Relaxed structures: BaTiO3

Biaxial strain was applied to BaTiO3 in the (110) plane. Positive strain is tensile. The atoms and the rest of the lattice relaxed, so that the only stress is the imposed one.

BaTiO3 (Pm-3m), +0.8% biaxial strain in the (110) plane, relaxed in PBE (Quantum ESPRESSO):
{"group": "Cmmm", "cell": {"a": 5.654, "b": 5.725, "c": 4.048}, "sites": [["Ba", "2a", 0, 0, 0], ["O", "2b", 0, 0.5, 0], ["O", "4f", 0.25, 0.25, 0.5], ["Ti", "2c", 0, 0.5, 0.5]]}

BaTiO3 (Pm-3m), +1.6% biaxial strain in the (110) plane, relaxed in PBE (Quantum ESPRESSO):
{"group": "Cmmm", "cell": {"a": 5.63, "b": 5.77, "c": 4.08}, "sites": [["Ba", "2a", 0, 0, 0], ["O", "2b", 0, 0.5, 0], ["O", "4f", 0.25, 0.25, 0.5], ["Ti", "2c", 0, 0.5, 0.5]]}

BaTiO3 (Pm-3m), +2.4% biaxial strain in the (110) plane, relaxed in PBE (Quantum ESPRESSO):
{"group": "Cmmm", "cell": {"a": 5.606, "b": 5.816, "c": 4.112}, "sites": [["Ba", "2a", 0, 0, 0], ["O", "2b", 0, 0.5, 0], ["O", "4f", 0.25, 0.25, 0.5], ["Ti", "2c", 0, 0.5, 0.5]]}

BaTiO3 (Pm-3m), +2.4% biaxial strain in the (110) plane, other dimensions held, relaxed in PBE (Quantum ESPRESSO):
{"group": "Cmmm", "cell": {"a": 5.68, "b": 5.816, "c": 4.112}, "sites": [["Ba", "2a", 0, 0, 0], ["O", "2b", 0, 0.5, 0], ["O", "4f", 0.25, 0.25, 0.5], ["Ti", "2c", 0, 0.5, 0.5]]}
